Crystal record: Sc3URe8 (P3m1)

Sc3URe8 was modelled from URe2 (P63/mmc) by replacing 75% of the U by Sc in an ordered pattern.

Method
Structure relaxed by PBEsol in a DFT program. Also run on that structure: the hybrid HSE06.

Computing times, on virtual CPUs of a shared AMD EPYC server
Method | k-points | One run
PBEsol | 7×7×4 | 2.7 min on 2 CPUs
r2SCAN | 7×7×4 | 58 s on 6 CPUs
HSE06 | 7×7×4 | 5.2 min on 16 CPUs
One run is the wall time to compute the 12-atom cell from scratch, at fixed geometry with those k-points, plus any analysis of its bands, orbitals and charges, which differs between methods.

In compounds of U, Np and Pu the orbital moment opposes the spin and is usually the larger, so a spin moment doesn't compare with a measured moment. Several 5f metals to which DFT gives moments, such as δ-Pu and UAl2, really have no magnetic order. Spin-orbit coupling is left out of the properties listed below, though it is strong in a 5f shell. PBEsol: Without a Hubbard U, the 5f levels lie too near the Fermi level, and PBEsol's volumes for magnetic 5f compounds are typically 4 to 5% below the measured ones. HSE06: A partly filled 5f shell can settle in one of several states, which need not be the lowest, nor the same in every cell. HSE06 tends to make a metal's bands too wide and its moments too large, so a GGA is often nearer to measurement. Bulk Sc3URe8 was computed with parallel spins. At its relaxed geometry under PBEsol, the lower of two antiparallel starts ends within 15 meV per magnetic atom, so the true order is left open.

Structure
Trigonal, P3m1 (No. 156), with a = 5.243 Å, c = 8.627 Å
Re 1a (0, 0, 0.001), 1a (0, 0, 0.502), 3d (0.1707, 0.3415, 0.747), 3d (0.3434, 0.1717, 0.254)
Sc 1c (2/3, 1/3, 0.935), 1b (1/3, 2/3, 0.437), 1c (2/3, 1/3, 0.563)
U 1b (1/3, 2/3, 0.059)

Properties
Method | Formation energy (eV/atom) | Spin moment per atom (μB) | Volume per atom (Å³)
PBEsol | −0.173 | 0.09 | 17.11
HSE06 | n/a | 0.18 | n/a

It has no band gap in PBEsol, and the states at the Fermi level are mainly Re d and U f. It has none in HSE06 either.

Stability
At 0 K, the machine-learned potential MACE-MPA-0 finds no imaginary vibration in a supercell of 48 atoms.